Ba3SrF8 (Pm-3m)

Ba3SrF8 was derived from SrF2 (Fm-3m) by replacing 75% of the Sr by Ba in an ordered pattern.

VASP relaxed the cell in PBEsol, with PBE PAW potentials (F, Sr_sv, Ba_sv_GW), a 520 eV cutoff, Gaussian smearing of 0.02 eV. That geometry also served for the hybrid PBE0@PBE (GPAW).

Computing times, on virtual CPUs of a shared server
Method | k-points | One run
PBEsol (VASP) | 5×5×5 | not given
GLLB-SC (GPAW) | 5×5×5 | 3.8 min on 2 CPUs
PBE0@PBE (GPAW) | 3×3×3 | 69 s on 4 CPUs
One run is the wall time to compute the 12-atom cell from scratch, at fixed geometry with those k-points, plus any analysis of its bands, orbitals and charges, which differs between methods.

The thermal expansion is from quasi-harmonic theory to first order, for the perfect crystal. Against 85 measured crystals, PBEsol's mean coefficient was typically 8% off in insulators and 12% in metals, mostly too low, and one time in ten a quarter off or more. The phonons were computed in supercells, with k-meshes of their own. The learned potential's expansion is only a rough guide: typically 10% off PBEsol's, and at times a third or more.

Method | Band gap (eV) | Formation energy (eV/atom) | Volume per atom (Å³) | Mean linear thermal expansion coefficient at 300 K (10⁻⁶/K)
PBEsol | 6.52 | −3.929 | 18.38 | 18.2
PBE0@PBE | 9.40 | n/a | n/a | n/a

In PBEsol the gap is indirect; the valence edge is mainly F p; the conduction edge is mainly Ba d, F p and F s. GLLB-SC in the program GPAW disagrees on the band gap, giving 12.06 eV.

At 0 K, PBEsol finds no imaginary vibration at the zone centre. Its PBEsol energy of mixing from SrF2 and BaF2 in the Fm-3m structure is +9 meV/atom.

The crystal is cubic (Pm-3m). Its primitive cell in JSON:
{"lattice_angstrom": [[0.0, 0.0, 6.042], [6.042, 0.0, 0.0], [0.0, 6.042, 0.0]], "species": ["F", "F", "F", "F", "F", "F", "F", "F", "Ba", "Ba", "Ba", "Sr"], "fractional": [[0.7431, 0.7431, 0.7569], [0.7431, 0.2569, 0.2431], [0.2569, 0.7431, 0.2431], [0.2569, 0.2569, 0.7569], [0.2569, 0.2569, 0.2431], [0.2569, 0.7431, 0.7569], [0.7431, 0.2569, 0.7569], [0.7431, 0.7431, 0.2431], [0.0, 0.0, 0.0], [0.0, 0.5, 0.5], [0.5, 0.0, 0.5], [0.5, 0.5, 0.0]]}